Relaxed structures: BaCaAg2Zn2

In BaCaAg2Zn2, one Ca atom in 4 was replaced by Mg or Sr. All runs used one cell of 24 atoms, in which the atoms and the lattice relaxed.

BaCaAg2Zn2 (C2/m), relaxed in r2SCAN:
{"group": "C2/m", "cell": {"a": 8.176, "b": 4.716, "c": 7.901, "beta": 90.08}, "sites": [["Ag", "4i", 0.1665, 0.5, 0.3068], ["Ba", "2a", 0, 0, 0], ["Ca", "2c", 0, 0, 0.5], ["Zn", "4i", 0.1669, 0.5, 0.6927]]}

BaCaAg2Zn2 (C2/m), relaxed in PBEsol:
{"group": "C2/m", "cell": {"a": 8.121, "b": 4.684, "c": 7.659, "beta": 90.11}, "sites": [["Ag", "4i", 0.1665, 0.5, 0.3058], ["Ba", "2a", 0, 0, 0], ["Ca", "2c", 0, 0, 0.5], ["Zn", "4i", 0.1669, 0.5, 0.6931]]}

BaCaAg2Zn2 (C2/m), relaxed in HSE06:
{"group": "C2/m", "cell": {"a": 8.321, "b": 4.8, "c": 7.938, "beta": 90.06}, "sites": [["Ag", "4i", 0.1666, 0.5, 0.3061], ["Ba", "2a", 0, 0, 0], ["Ca", "2c", 0, 0, 0.5], ["Zn", "4i", 0.167, 0.5, 0.6941]]}

BaCaAg2Zn2 (C2/m), relaxed in HSE12s:
{"group": "C2/m", "cell": {"a": 8.337, "b": 4.805, "c": 8.024, "beta": 90.0}, "sites": [["Ag", "4i", 0.1666, 0.5, 0.3046], ["Ba", "2a", 0, 0, 0], ["Ca", "2c", 0, 0, 0.5], ["Zn", "4i", 0.1669, 0.5, 0.6964]]}

Mg substituting for Ca in BaCaAg2Zn2 (C2/m), 1 in 4, relaxed in r2SCAN:
{"group": "C2/m", "cell": {"a": 15.606, "b": 9.393, "c": 11.273, "beta": 133.76}, "sites": [["Ag", "4i", 0.0711, 0, 0.3274], ["Ag", "4i", 0.0717, 0.5, 0.3332], ["Ag", "8j", 0.174, 0.2455, 0.1633], ["Ba", "4h", 0, 0.2512, 0.5], ["Ba", "4i", 0.2482, 0, 0.0006], ["Ca", "2b", 0, 0.5, 0], ["Ca", "4f", 0.25, 0.25, 0.5], ["Mg", "2a", 0, 0, 0], ["Zn", "4i", 0.2361, 0, 0.6668], ["Zn", "4i", 0.2456, 0.5, 0.6748], ["Zn", "8j", 0.0109, 0.2442, 0.8369]]}

Mg substituting for Ca in BaCaAg2Zn2 (C2/m), 1 in 4, relaxed in PBEsol:
{"group": "C2/m", "cell": {"a": 15.199, "b": 9.329, "c": 11.081, "beta": 133.24}, "sites": [["Ag", "4i", 0.0699, 0, 0.3276], ["Ag", "4i", 0.0706, 0.5, 0.3333], ["Ag", "8j", 0.1754, 0.2458, 0.1636], ["Ba", "4h", 0, 0.2512, 0.5], ["Ba", "4i", 0.248, 0, 0.0006], ["Ca", "2b", 0, 0.5, 0], ["Ca", "4f", 0.25, 0.25, 0.5], ["Mg", "2a", 0, 0, 0], ["Zn", "4i", 0.2355, 0, 0.6668], ["Zn", "4i", 0.2433, 0.5, 0.673], ["Zn", "8j", 0.0119, 0.2456, 0.836]]}

Mg substituting for Ca in BaCaAg2Zn2 (C2/m), 1 in 4, relaxed in HSE06:
{"group": "C2/m", "cell": {"a": 15.689, "b": 9.543, "c": 11.394, "beta": 133.44}, "sites": [["Ag", "4i", 0.07, 0, 0.3273], ["Ag", "4i", 0.0704, 0.5, 0.3332], ["Ag", "8j", 0.1748, 0.2454, 0.1632], ["Ba", "4h", 0, 0.2514, 0.5], ["Ba", "4i", 0.2479, 0, 0.0007], ["Ca", "2b", 0, 0.5, 0], ["Ca", "4f", 0.25, 0.25, 0.5], ["Mg", "2a", 0, 0, 0], ["Zn", "4i", 0.2343, 0, 0.6668], ["Zn", "4i", 0.2447, 0.5, 0.6749], ["Zn", "8j", 0.0119, 0.2442, 0.8369]]}

Mg substituting for Ca in BaCaAg2Zn2 (C2/m), 1 in 4, relaxed in HSE12s:
{"group": "C2/m", "cell": {"a": 15.818, "b": 9.563, "c": 11.458, "beta": 133.61}, "sites": [["Ag", "4i", 0.0696, 0, 0.3277], ["Ag", "4i", 0.0697, 0.5, 0.3331], ["Ag", "8j", 0.1753, 0.2457, 0.1633], ["Ba", "4h", 0, 0.2516, 0.5], ["Ba", "4i", 0.248, 0, 0.0008], ["Ca", "2b", 0, 0.5, 0], ["Ca", "4f", 0.25, 0.25, 0.5], ["Mg", "2a", 0, 0, 0], ["Zn", "4i", 0.2332, 0, 0.6669], ["Zn", "4i", 0.2441, 0.5, 0.675], ["Zn", "8j", 0.0127, 0.244, 0.837]]}

Sr substituting for Ca in BaCaAg2Zn2 (C2/m), 1 in 4, relaxed in r2SCAN:
{"group": "C2/m", "cell": {"a": 16.101, "b": 9.261, "c": 11.62, "beta": 133.76}, "sites": [["Ag", "4i", 0.2251, 0.5, 0.2868], ["Ag", "4i", 0.2305, 0, 0.2947], ["Ag", "8j", 0.0227, 0.2523, 0.7136], ["Ba", "4g", 0, 0.2507, 0], ["Ba", "4i", 0.2492, 0.5, 0.999], ["Ca", "2d", 0, 0.5, 0.5], ["Ca", "4f", 0.25, 0.25, 0.5], ["Sr", "2c", 0, 0, 0.5], ["Zn", "4i", 0.061, 0, 0.2847], ["Zn", "4i", 0.0646, 0.5, 0.2956], ["Zn", "8j", 0.1916, 0.2529, 0.7148]]}

Sr substituting for Ca in BaCaAg2Zn2 (C2/m), 1 in 4, relaxed in PBEsol (doubtful: it relaxed to a cell whose proportions differ from the given one's by over 8%):
{"group": "C2/m", "cell": {"a": 15.617, "b": 9.349, "c": 11.252, "beta": 133.89}, "sites": [["Ag", "4i", 0.0665, 0, 0.3371], ["Ag", "4i", 0.0689, 0.5, 0.3336], ["Ag", "8j", 0.186, 0.2526, 0.1683], ["Ba", "4h", 0, 0.2489, 0.5], ["Ba", "4i", 0.2495, 0.5, 0.0008], ["Ca", "2b", 0, 0.5, 0], ["Ca", "4f", 0.25, 0.25, 0.5], ["Sr", "2a", 0, 0, 0], ["Zn", "4i", 0.2287, 0.5, 0.6631], ["Zn", "4i", 0.2373, 0, 0.6668], ["Zn", "8j", 0.0175, 0.2528, 0.8314]]}

Sr substituting for Ca in BaCaAg2Zn2 (C2/m), 1 in 4, relaxed in HSE06:
{"group": "C2/m", "cell": {"a": 16.491, "b": 9.479, "c": 11.689, "beta": 134.72}, "sites": [["Ag", "4i", 0.2268, 0.5, 0.2904], ["Ag", "4i", 0.2325, 0, 0.2986], ["Ag", "8j", 0.0209, 0.2523, 0.7103], ["Ba", "4g", 0, 0.2508, 0], ["Ba", "4i", 0.249, 0.5, 0.9985], ["Ca", "2d", 0, 0.5, 0.5], ["Ca", "4f", 0.25, 0.25, 0.5], ["Sr", "2c", 0, 0, 0.5], ["Zn", "4i", 0.0624, 0, 0.2875], ["Zn", "4i", 0.0664, 0.5, 0.2992], ["Zn", "8j", 0.1903, 0.2528, 0.7119]]}

Sr substituting for Ca in BaCaAg2Zn2 (C2/m), 1 in 4, relaxed in HSE12s:
{"group": "C2/m", "cell": {"a": 16.54, "b": 9.506, "c": 11.752, "beta": 134.58}, "sites": [["Ag", "4i", 0.2263, 0.5, 0.2893], ["Ag", "4i", 0.2316, 0, 0.2968], ["Ag", "8j", 0.0215, 0.2523, 0.7113], ["Ba", "4g", 0, 0.2507, 0], ["Ba", "4i", 0.2491, 0.5, 0.9986], ["Ca", "2d", 0, 0.5, 0.5], ["Ca", "4f", 0.25, 0.25, 0.5], ["Sr", "2c", 0, 0, 0.5], ["Zn", "4i", 0.0617, 0, 0.286], ["Zn", "4i", 0.0652, 0.5, 0.2967], ["Zn", "8j", 0.1909, 0.2528, 0.7134]]}
